Crystal record: YRu2GeSi (I4mm)

The starting structure is a calculated one from the Open Quantum Materials Database.

Method
r2SCAN: meta-GGA DFT (our DFT code), gave the structure
HSE06: hybrid DFT (our DFT code), relaxed for itself
PBEsol: plane-wave DFT (our DFT code), relaxed for itself
HSE12+SOC: hybrid DFT (our DFT code), relaxed for itself

Computing times, on virtual CPUs of a shared AMD EPYC server
Method | k-points | One run
r2SCAN (our DFT code) | 10×10×10 | 73 s on 1 CPU
r2SCAN (VASP) | 10×10×10 | not given
PBEsol (our DFT code) | 10×10×10 | 46 s on 1 CPU
r2SCAN+SOC (our DFT code) | 10×10×10 | 2.1 min on 1 CPU
rMS-RPBEl (VASP) | 10×10×10 | not given
HSE06 (our DFT code) | 8×8×8 | 67 s on 4 CPUs
HSE12+SOC (our DFT code) | 8×8×8 | 2.2 min on 16 CPUs
PBEsol+DMFT (w2dynamics) | 12×12×12 | not given
One run is the wall time to compute the 5-atom cell from scratch, at fixed geometry with those k-points, plus any analysis of its bands, orbitals and charges, which differs between methods. DMFT's k-points and times are for primitive cells, which can have fewer atoms, and one run covers its bands and all the iterations of its loop.

HSE06 tends to make a metal's bands too wide and its moments too large, so a GGA is often nearer to measurement. HSE12+SOC tends to make a metal's bands too wide and its moments too large, so a GGA is often nearer to measurement. HSE12 is a refit of the screened hybrid HSE06, with more exact exchange. The density of states is a broadened average over interpolated bands, and can be 20% or more from the value at the Fermi level itself. A review of the runs doubts the density of states, as the average over energy may be far from the value at the Fermi level itself, and can even change the other way.

Properties
Formation energy (eV/atom): r2SCAN gives −0.853, HSE06 gives −0.958, PBEsol gives −0.807
Volume per atom (Å³): r2SCAN gives 17.07, HSE06 gives 16.92, PBEsol gives 16.76, HSE12+SOC gives 16.86
Bulk modulus (GPa): HSE06 gives 156, PBEsol gives 155
Density of states at E_F (states/eV per atom): r2SCAN gives 0.46, HSE06 gives 0.36, PBEsol gives 0.54, HSE12+SOC gives 0.32
Shear modulus (GPa): HSE06 gives 83, PBEsol gives 73
Debye temperature from elasticity (K): HSE06 gives 425, PBEsol gives 397
Highest phonon at Γ (cm⁻¹): r2SCAN gives 398, HSE06 gives 404, PBEsol gives 402, HSE12+SOC gives 407

It has no band gap in r2SCAN. It has none in HSE06 or HSE12+SOC either. Dynamical mean-field theory (PBEsol+DMFT in w2dynamics; U = 4.7 eV and J = 0.62 eV on Ru d) describes the paramagnet at 600 K. Such results depend on U and J. The paramagnet is a Fermi liquid. It has a mass enhancement of 1.1 and no large unscreened d moment.

Stability
At 0 K, r2SCAN finds no imaginary vibration at the zone centre.

Structure
The crystal is tetragonal (I4mm). Its primitive cell in extended XYZ format, in Å:
5
Lattice="-4.1978 0 0 0 -4.1978 0 -2.0989 2.0989 4.8426" pbc="T T T"
Si -4.198 0 3.523
Ge -2.099 -2.099 1.236
Y -4.198 0 0.001
Ru -4.198 -2.099 2.47
Ru -2.099 0 2.47